Crystal record: RbKLiAs (P21/m)

This crystal was derived from RbKAgP (P21/m) by replacing P by As, then replacing Ag by Li.

Method
We optimised the atoms and lattice with plane-wave r2SCAN in our DFT code, keeping the symmetry. For comparison we relaxed it with the hybrid HSE06 (our DFT code), PBEsol (our DFT code) and the machine-learned potential MACE-MPA-0.

Computing times, on virtual CPUs of a shared AMD EPYC server
Method | k-points | One run
r2SCAN (our DFT code) | 5×5×4 | 55 s on 1 CPU
PBEsol (our DFT code) | 5×5×4 | 37 s on 1 CPU
DD-PBE0 (our DFT code) | 3×3×2 | 41 s on 1 CPU
HSE06 (our DFT code) | 3×3×3 | 38 s on 1 CPU
MACE-MPA-0 | n/a | under 1 s on 1 CPU
One run is the wall time to compute the 8-atom cell from scratch, at fixed geometry with those k-points, plus any analysis of its bands, orbitals and charges, which differs between methods. One run of DD-PBE0 (our DFT code) leaves out the run for its permittivity. Semilocal runs correct the energies, forces and stresses of HSE06 (our DFT code) for a coarse k-mesh, and a single run's time leaves them out.

The HSE06 k-mesh is coarse, which can put its gap about 0.05 eV off.

Structure
data_RbKLiAs
_symmetry_space_group_name_H-M 'P21/m'
_symmetry_Int_Tables_number 11
_cell_length_a 6.336
_cell_length_b 6.052
_cell_length_c 6.862
_cell_angle_alpha 90
_cell_angle_beta 103.71
_cell_angle_gamma 90
loop_
_atom_site_label
_atom_site_fract_x
_atom_site_fract_y
_atom_site_fract_z
As1 0.2246 0.75 0.2514
K1 0.2065 0.25 0.5227
Rb1 0.5481 0.25 0.1967
Li1 0 0 0

Properties
Property | r2SCAN | HSE06 | PBEsol | MACE-MPA-0
Band gap (eV) | 1.17 | 1.27 | 0.73 | n/a
Formation energy (eV/atom) | −0.581 | −0.500 | −0.435 | −0.422
Volume per atom (Å³) | 31.95 | 32.21 | 31.18 | 32.71
Bulk modulus (GPa) | n/a | 16 | 17 | 15
Harmonic-mean electron mass (m_e) | 0.196 | 0.184 | 0.152 | n/a
Shear modulus (GPa) | n/a | 8 | 9 | 7
Debye temperature from elasticity (K) | n/a | 185 | 186 | 168

In r2SCAN the gap is indirect; the valence edge is mainly As p; the conduction edge is mainly Rb s, K s and As s. The hybrid DD-PBE0 in our DFT code disagrees on the band gap, giving 1.59 eV. OFR2 in the program VASP has no result, as it failed a test of convergence.

Stability
At 0 K, r2SCAN finds no imaginary vibration at the zone centre.